Relaxed structures: Pb3O4

In Pb3O4, every O atom was replaced by S or Se. Each began in the structure of Pb3O4, and the atoms and the lattice relaxed within its symmetry.

Pb3S4 (Pbam), relaxed in r2SCAN (VASP):
{"group": "Pbam", "cell": {"a": 7.943, "b": 11.701, "c": 4.079}, "sites": [["Pb", "2a", 0, 0, 0], ["Pb", "4h", 0.1029, 0.7019, 0.5], ["S", "4g", 0.1325, 0.2048, 0], ["S", "4h", 0.2073, 0.9302, 0.5]]}

Pb3S4 (Pbam), relaxed in PBEsol (VASP):
{"group": "Pbam", "cell": {"a": 7.618, "b": 11.344, "c": 4.1}, "sites": [["Pb", "2a", 0, 0, 0], ["Pb", "4h", 0.0996, 0.6926, 0.5], ["S", "4g", 0.133, 0.2129, 0], ["S", "4h", 0.2189, 0.9328, 0.5]]}
